Crystal record: LiSc2Ni (P4/mmm)

LiSc2Ni was derived from MgSc2Ni (P4/mmm) by replacing Mg by Li.

How was it computed?
Structure relaxed by r2SCAN in the program VASP. Also run on that structure: RPA@r2SCAN (VASP). Relaxed separately: PBEsol (VASP).

Computing times, on virtual CPUs of a shared Intel Xeon server
Method | k-points | One run
r2SCAN (VASP) | 13×13×6 | not given
PBEsol (VASP) | 13×13×6 | not given
RPA@r2SCAN (VASP) | n/a | not given
PBEsol+DMFT (w2dynamics) | 14×14×6 | 5.5 min on 8 CPUs
One run is the wall time to compute the 4-atom cell from scratch, at fixed geometry with those k-points, plus any analysis of its bands, orbitals and charges, which differs between methods. The RPA's time for a cell covers about twenty starts of its program, on the primitive cell and several k-meshes, which count as one run. DMFT's k-points and times are for primitive cells, which can have fewer atoms, and one run covers its bands and all the iterations of its loop.

The properties listed below are for a state with no moment on Ni. The RPA's numerical error is about 5 meV per atom in a crystal with a clear gap and 15 in one without, or at times three times that, so it doesn't resolve smaller differences. Its formation energies count from magnetic elements whose own energies can be 0.1 to 0.2 eV per atom off. The Fermi velocity is from interpolated bands, which at times puts it 10 to 20% too low. The density of states is a broadened average over interpolated bands, and can be 20% or more from the value at the Fermi level itself.

What does the calculation predict?
Formation energy (eV/atom): r2SCAN gives −0.186, PBEsol gives −0.184, RPA@r2SCAN gives −0.159
Volume per atom (Å³): r2SCAN gives 18.91, PBEsol gives 18.37
Density of states at E_F (states/eV per atom): r2SCAN gives 0.75, PBEsol gives 0.84
Mean Fermi velocity (10⁵ m/s): r2SCAN gives 3.3, PBEsol gives 3.0

It has no band gap in r2SCAN, and the states at the Fermi level are mainly Sc d and Ni d. Dynamical mean-field theory (PBEsol+DMFT in w2dynamics; U = 8.5 eV and J = 0.93 eV on Ni d) describes the paramagnet at 600 K. Such results depend on U and J. The paramagnet is a Fermi liquid. It has a mass enhancement of 1.1 and no large unscreened d moment.

What is known of its stability?
At 0 K, the machine-learned potential MACE-MPA-0 finds no imaginary vibration in a supercell of 64 atoms.

Where are the atoms?
data_LiSc2Ni
_symmetry_space_group_name_H-M 'P4/mmm'
_symmetry_Int_Tables_number 123
_cell_length_a 3.194
_cell_length_b 3.194
_cell_length_c 7.412
_cell_angle_alpha 90
_cell_angle_beta 90
_cell_angle_gamma 90
loop_
_atom_site_label
_atom_site_fract_x
_atom_site_fract_y
_atom_site_fract_z
Li1 0.5 0.5 0
Sc1 0 0 0.2975
Ni1 0.5 0.5 0.5